Crystal record: AsSb3STe5 (R3m)

AsSb3STe5 was derived from BiSb3STe5 (R3m; itself made from BiSb3Te6 by substitution) by replacing Bi by As.

Structure relaxed by PBE+D3(BJ) in the program VASP. Also run on that structure: the hybrid HSE06 (VASP). Relaxed separately: the machine-learned potential MACE-MPA-0+D3(BJ).

Computing times, on virtual CPUs of a shared server
Method | k-points | One run
PBE+D3(BJ) (VASP) | 7×7×7 | 2.9 min on 4 CPUs
LAK (VASP) | 7×7×7 | 15 min on 2 CPUs
HSE06 (VASP) | 4×4×4 | 10 min on 16 CPUs
MACE-MPA-0+D3(BJ) | n/a | under 1 s on 1 CPU
One run is the wall time to compute the 10-atom cell from scratch, at fixed geometry with those k-points, plus any analysis of its bands, orbitals and charges, which differs between methods.

Spin-orbit coupling is left out of the properties listed below, though the crystal holds Te. The formation energy's elemental references include the S8 molecule.

Property | Method and value
Band gap (eV) | PBE+D3(BJ) gives 0.30, HSE06 gives 0.48
Formation energy (eV/atom) | PBE+D3(BJ) gives −0.116, MACE-MPA-0+D3(BJ) gives −0.132
Volume per atom (Å³) | PBE+D3(BJ) gives 28.84, MACE-MPA-0+D3(BJ) gives 28.71
Bulk modulus (GPa) | MACE-MPA-0+D3(BJ) gives 41
Harmonic-mean hole mass (m_e) | PBE+D3(BJ) gives 0.15

In PBE+D3(BJ) the gap is nearly direct; the valence edge is mainly Te p and Sb p.

At 0 K, MACE-MPA-0+D3(BJ) finds no imaginary vibration in a supercell of 40 atoms.

The crystal is trigonal (R3m). Its primitive cell in extended XYZ format, in Å:
10
Lattice="-4.1506 0 0 -2.0753 -3.5945 0 2.0753 1.1982 19.3275" pbc="T T T"
S -2.075 -1.198 15.855
Sb 0 0 17.147
Sb -4.151 -2.396 1.867
Sb 0 0 11.62
Te -2.075 -1.198 3.648
Te -4.151 -2.396 13.381
Te 0 0 6.267
Te -4.151 -2.396 19.132
Te -2.075 -1.198 9.567
As -4.151 -2.396 7.816